Magnetic moments of RbKNiF5 (Cmcm)

The starting structure is that of K2SbF5 (Cmcm), with Sb replaced by Ni, and the K on one of its sites replaced by Rb.

VASP relaxed the atoms and the lattice in PBE+U, with PBE PAW potentials (F, K_sv, Ni_pv, Rb_sv), a 520 eV cutoff, Gaussian smearing of 0.05 eV, U = 6.2 eV on Ni d and 4×4×4 k-points along the computed cell's own vectors. r2SCAN was run once at that geometry, with no U, from the same starting spins. The spins are collinear and spin–orbit coupling is left out, so no moment has an orbital part. An atom's moment is the part within a sphere round it, so the atoms' moments needn't add up to the cell's. In a test, such moments on V to Ni lay typically 0.2 to 0.4 μB from measured ordered moments. In a test, a search of spin orders like the one below ended with antiparallel spins for three in four known antiferromagnets, and with parallel ones for seven in eight ferromagnets.

Computing times, on virtual CPUs of a shared server
Method | k-points | Work | Runs | Total CPU time
PBE+U (VASP) | 4×4×4 | 1 cell of 16 atoms, relaxed | 7 | 4.1 h
r2SCAN (VASP) | 4×4×4 | 1 cell of 16 atoms, fixed geometry | 1 | 74 min
A total includes any relaxation, mostly from another method's geometry, and further runs for band edges, spin states, other properties or references, whose cells and meshes can differ.

A machine-learned potential finds that the relaxed structure, once disturbed, distorts and gains about 13 meV per atom or more. The PBE+U formation energy is against the pure elements, each relaxed by the same method but with no U on Ni. It includes the fitted corrections of Wang et al. (2021) that the Materials Project uses: −0.462 eV for each F and −2.541 eV for each Ni. In a test on known compounds, such values lay typically 0.05 eV per atom from measured enthalpies, and over 0.18 in one case of ten. It doesn't show whether the crystal is stable against other compounds.

The crystal is orthorhombic, Cmcm (No. 63), with a = 5.910 Å, b = 14.375 Å, c = 6.594 Å. These and the sites are of the conventional cell, and the computed one has 16 atoms.

Element | Site | Position | Spin moment in PBE+U (μB) | Spin moment in r2SCAN (μB)
F | 16h | 0.2173, 0.1120, 0.0570 | −0.03 | −0.01
F | 4c | 0, 0.2576, 1/4 | 0.10 | 0.15
K | 4c | 0, 0.2453, 3/4 | 0.00 | 0.00
Ni | 4c | 0, 0.1239, 1/4 | 1.00 | 0.86
Rb | 4c | 0, 0.4498, 1/4 | 0.00 | 0.00

Property | Method and value
Net spin moment of the 16-atom cell | PBE+U gives 2.00 μB, r2SCAN gives 2.00 μB
Formation energy | PBE+U gives −2.518 eV/atom
Volume | PBE+U gives 17.51 Å³ per atom

In PBE+U the state given has parallel spins, and a gap at the computed k-points. Its spins started with sizes of 1 μB on Ni. The crystal was first relaxed from a start with parallel spins, and one other pattern of signs was then tried at that geometry. The first state is the one given. The other had antiparallel spins that cancel, and lay within 1 meV per atom of Ni of it, above or below. So small a difference leaves the true order open. The same was done from high starting moments on Ni, which ended 19 meV per atom higher, with up to 2.3 μB on Ni. The relaxation kept the symmetry of the atoms and their starting spins. Any distortions of under 0.02 Å were then averaged out.